Relaxed structures: BiVO4

In BiVO4, one V atom in 4 was replaced by Cr, Ni or Pt. All runs used one cell of 24 atoms, in which the atoms and the lattice relaxed.

BiVO4 (started in I41/a), relaxed in r2SCAN0 (doubtful: the cell's symmetry or starting geometry may have kept it from a lower structure):
{"group": "C2/c", "cell": {"a": 7.194, "b": 11.556, "c": 5.087, "beta": 134.99}, "sites": [["Bi", "4e", 0, 0.375, 0.25], ["O", "8f", 0.1376, 0.2033, 0.6395], ["O", "8f", 0.2481, 0.0467, 0.1357], ["V", "4e", 0, 0.125, 0.75]]}

Cr substituting for V in BiVO4 (I41/a), 1 in 4, spin-polarized, relaxed in r2SCAN:
24
Lattice="0.0058 -5.8208 3.6154 0.0058 5.8208 3.6154 -7.2357 0 0.02" pbc="T T T"
O -2.307 0.553 0.522
Cr -4.521 -1.45 0.916
Bi -0.903 -1.43 0.906
O -6.735 0.553 1.311
O -1.316 -3.444 2.312
O -4.113 -0.565 2.321
O -4.913 2.358 2.323
V -2.709 -4.366 2.723
Bi -2.716 1.449 2.724
V -6.327 1.455 2.725
O -4.123 -3.463 3.125
O -1.297 -0.537 3.122
O -0.484 2.376 3.116
O -6.731 -2.378 4.139
O -5.923 0.53 4.119
O -3.114 3.488 4.127
Bi -4.515 -1.481 4.532
V -0.897 -1.46 4.522
O -2.299 -2.378 4.925
O -3.107 0.53 4.944
O -5.916 3.488 4.936
O -0.497 -0.537 5.922
Bi -6.314 1.449 6.34
O -4.918 -0.565 6.743

Cr substituting for V in BiVO4 (I41/a), 1 in 4, spin-polarized, relaxed in r2SCAN+rVV10:
24
Lattice="0.006 -5.7917 3.6047 0.006 5.7917 3.6047 -7.2141 0 0.0195" pbc="T T T"
O -2.302 0.546 0.522
Cr -4.507 -1.442 0.913
Bi -0.9 -1.426 0.904
O -6.713 0.546 1.304
O -1.308 -3.421 2.306
O -4.1 -0.557 2.316
O -4.897 2.352 2.318
V -2.701 -4.344 2.715
V -6.308 1.448 2.717
Bi -2.707 1.442 2.716
O -4.112 -3.44 3.113
O -1.291 -0.528 3.11
O -0.486 2.371 3.106
O -6.708 -2.371 4.128
O -5.906 0.521 4.11
O -3.102 3.465 4.115
Bi -4.501 -1.471 4.518
V -0.894 -1.452 4.508
O -2.294 -2.371 4.908
O -3.097 0.521 4.927
O -5.901 3.465 4.921
O -0.498 -0.528 5.907
Bi -6.295 1.442 6.32
O -4.903 -0.557 6.72

Cr substituting for V in BiVO4 (I41/a), 1 in 4, spin-polarized, relaxed in r2SCAN0 (doubtful: the cells may differ in a second way, such as a distortion that only some of them made, so their differences needn't come from the stated change):
24
Lattice="-0.0694 -5.8521 3.5693 -0.0694 5.8521 3.5693 -7.3025 0 0.1704" pbc="T T T"
O -2.318 0.5 0.608
Bi -0.93 -1.327 0.914
Cr -4.581 -1.432 0.999
O -6.845 0.5 1.39
O -1.495 -3.536 2.311
O -4.188 -0.48 2.419
O -5.082 2.299 2.434
Bi -2.813 1.299 2.718
V -6.43 1.4 2.835
O -1.391 -0.478 3.048
O -4.151 -3.553 3.132
O -0.435 2.316 3.086
O -6.97 -2.307 4.245
O -3.299 3.608 4.156
O -6.043 0.458 4.257
V -1 -1.405 4.483
Bi -4.651 -1.358 4.568
O -2.332 -2.307 4.891
O -3.258 0.458 4.879
O -6.003 3.608 4.98
O -0.609 -0.478 5.918
V -2.872 1.4 6.301
Bi -6.489 1.299 6.418
O -5.113 -0.48 6.717

Ni substituting for V in BiVO4 (I41/a), 1 in 4, relaxed in r2SCAN:
24
Lattice="0.0122 -5.7684 3.6037 0.0122 5.7684 3.6037 -7.2239 0 0.007" pbc="T T T"
O -2.312 0.57 0.551
Bi -0.9 -1.436 0.902
O -6.712 0.57 1.259
O -1.303 -3.396 2.318
O -4.867 2.307 2.3
O -4.034 -0.711 2.426
V -2.7 -4.322 2.731
V -6.312 1.446 2.684
Bi -2.708 1.465 2.723
O -4.144 -3.461 3.114
O -1.233 -0.521 3.109
O -0.485 2.373 3.09
O -2.978 3.572 4.042
O -5.908 0.529 4.08
O -6.683 -2.367 4.157
V -0.888 -1.455 4.505
Bi -4.5 -1.448 4.509
Ni -4.5 4.317 4.509
O -2.317 -2.367 4.861
O -3.091 0.529 4.938
O -6.022 3.572 4.976
O -0.542 -0.521 5.901
Bi -6.291 1.465 6.294
O -4.965 -0.711 6.592

Ni substituting for V in BiVO4 (I41/a), 1 in 4, relaxed in PBEsol:
24
Lattice="0.0084 -5.7372 3.5965 0.0084 5.7372 3.5965 -7.2141 0 0.0145" pbc="T T T"
O -2.298 0.565 0.556
Bi -0.9 -1.427 0.901
O -6.715 0.565 1.261
O -6.027 -2.187 1.388
O -1.296 -3.372 2.31
O -4.867 2.298 2.3
O -4.017 -0.698 2.423
V -2.693 -4.297 2.727
V -6.312 1.44 2.686
Bi -2.709 1.446 2.723
O -4.138 -3.439 3.113
O -1.237 -0.508 3.098
O -0.495 2.365 3.088
O -2.978 3.55 4.025
O -5.906 0.519 4.081
O -6.682 -2.359 4.159
Bi -4.498 -1.445 4.505
V -0.891 -1.444 4.497
Ni -4.498 4.291 4.505
O -2.315 -2.359 4.851
O -3.091 0.519 4.928
O -0.545 -0.508 5.897
Bi -6.287 1.446 6.286
O -4.98 -0.698 6.586

Ni substituting for V in BiVO4 (I41/a), 1 in 4, relaxed in r2SCAN+rVV10:
24
Lattice="0.0108 -5.7317 3.5928 0.0108 5.7317 3.5928 -7.2032 0 0.0097" pbc="T T T"
O -2.303 0.561 0.556
Bi -0.898 -1.428 0.899
O -6.695 0.561 1.252
O -6.025 -2.182 1.378
O -1.294 -3.367 2.313
O -4.854 2.297 2.296
O -4.015 -0.706 2.429
V -2.689 -4.294 2.727
V -6.299 1.438 2.675
Bi -2.705 1.451 2.725
O -4.134 -3.435 3.105
O -1.223 -0.509 3.095
O -0.49 2.365 3.079
O -2.962 3.55 4.024
O -5.895 0.52 4.071
O -6.663 -2.357 4.157
Bi -4.488 -1.441 4.497
V -0.887 -1.445 4.492
Ni -4.488 4.29 4.497
O -2.314 -2.357 4.837
O -3.082 0.52 4.924
O -0.551 -0.509 5.89
Bi -6.272 1.451 6.27
O -4.962 -0.706 6.565

Ni substituting for V in BiVO4 (I41/a), 1 in 4, relaxed in HSE06 (doubtful: the cells may differ in a second way, such as a distortion that only some of them made, so their differences needn't come from the stated change):
24
Lattice="0.0661 -5.8321 3.6133 0.0661 5.8321 3.6133 -7.151 0 -0.1012" pbc="T T T"
O -2.32 0.55 0.483
Ni -4.453 -1.383 0.84
Bi -0.877 -1.401 0.891
O -6.586 0.55 1.197
O -4.788 2.341 2.183
O -1.221 -3.43 2.33
O -4.001 -0.803 2.42
Bi -6.166 -4.229 2.539
V -6.222 1.471 2.581
V -2.617 -4.362 2.712
Bi -2.674 1.603 2.755
O -4.052 -3.491 3.11
O -0.467 2.403 3.064
O -1.172 -0.571 3.152
O -6.51 -2.387 4.029
O -5.793 0.604 3.965
O -2.952 3.528 4.065
Bi -4.387 -1.535 4.453
V -0.811 -1.494 4.504
O -5.822 3.528 4.841
O -2.263 -2.387 4.878
O -2.98 0.604 4.942
O -0.45 -0.571 5.856
O -4.772 -0.803 6.487

Pt substituting for V in BiVO4 (I41/a), 1 in 4, relaxed in r2SCAN:
24
Lattice="0.0008 -5.7726 3.6563 0.0008 5.7726 3.6563 -7.3306 0 0.0303" pbc="T T T"
O -2.346 0.621 0.597
Bi -0.916 -1.38 0.918
O -6.817 0.621 1.269
O -6.233 -2.081 1.65
O -1.438 -3.375 2.303
O -4.888 2.239 2.38
O -3.868 -0.808 2.551
V -6.371 1.436 2.741
Bi -2.652 1.503 2.734
Bi -6.511 -4.27 2.789
V -2.791 -4.336 2.782
O -4.274 -3.534 3.142
O -1.212 -0.498 3.172
O -0.394 2.398 3.189
O -2.929 3.692 3.873
O -5.98 0.469 4.095
O -6.84 -2.407 4.288
Bi -4.581 -1.445 4.589
V -0.915 -1.446 4.574
Pt -4.581 4.3 4.589
O -2.321 -2.407 4.89
O -3.181 0.469 5.084
O -0.619 -0.498 5.976
O -5.293 -0.808 6.628

Pt substituting for V in BiVO4 (I41/a), 1 in 4, relaxed in PBEsol:
24
Lattice="0.0039 -5.7436 3.6432 0.0039 5.7436 3.6432 -7.3054 0 0.0239" pbc="T T T"
O -2.329 0.613 0.6
Pt -4.565 -1.434 0.926
Bi -0.912 -1.369 0.914
O -6.801 0.613 1.251
O -6.196 -2.052 1.661
O -1.419 -3.351 2.289
O -4.869 2.226 2.353
O -3.823 -0.815 2.547
Bi -6.478 -4.275 2.743
V -6.357 1.43 2.721
V -2.769 -4.313 2.774
Bi -2.647 1.469 2.752
O -4.257 -3.518 3.142
O -1.2 -0.479 3.156
O -0.402 2.393 3.182
O -2.929 3.692 3.834
O -5.957 0.474 4.083
O -6.81 -2.397 4.271
Bi -4.561 -1.482 4.569
V -0.908 -1.438 4.557
O -2.312 -2.397 4.867
O -3.165 0.474 5.055
O -0.617 -0.479 5.958
O -5.298 -0.815 6.591

Pt substituting for V in BiVO4 (I41/a), 1 in 4, relaxed in r2SCAN+rVV10:
24
Lattice="0.0011 -5.7353 3.6402 0.0011 5.7353 3.6402 -7.3069 0 0.0296" pbc="T T T"
O -2.336 0.612 0.602
Bi -0.913 -1.371 0.914
O -6.797 0.612 1.255
O -6.209 -2.056 1.655
O -1.431 -3.343 2.289
O -4.868 2.224 2.363
O -3.837 -0.8 2.551
V -6.356 1.428 2.724
Bi -2.652 1.466 2.747
Bi -6.48 -4.269 2.75
V -2.776 -4.307 2.774
O -4.264 -3.511 3.134
O -1.194 -0.481 3.153
O -0.394 2.392 3.179
O -2.923 3.68 3.842
O -5.96 0.467 4.082
O -6.814 -2.395 4.281
Bi -4.565 -1.466 4.569
V -0.912 -1.438 4.554
Pt -4.565 4.293 4.569
O -2.316 -2.395 4.857
O -3.171 0.467 5.055
O -0.63 -0.481 5.955
O -5.294 -0.8 6.586
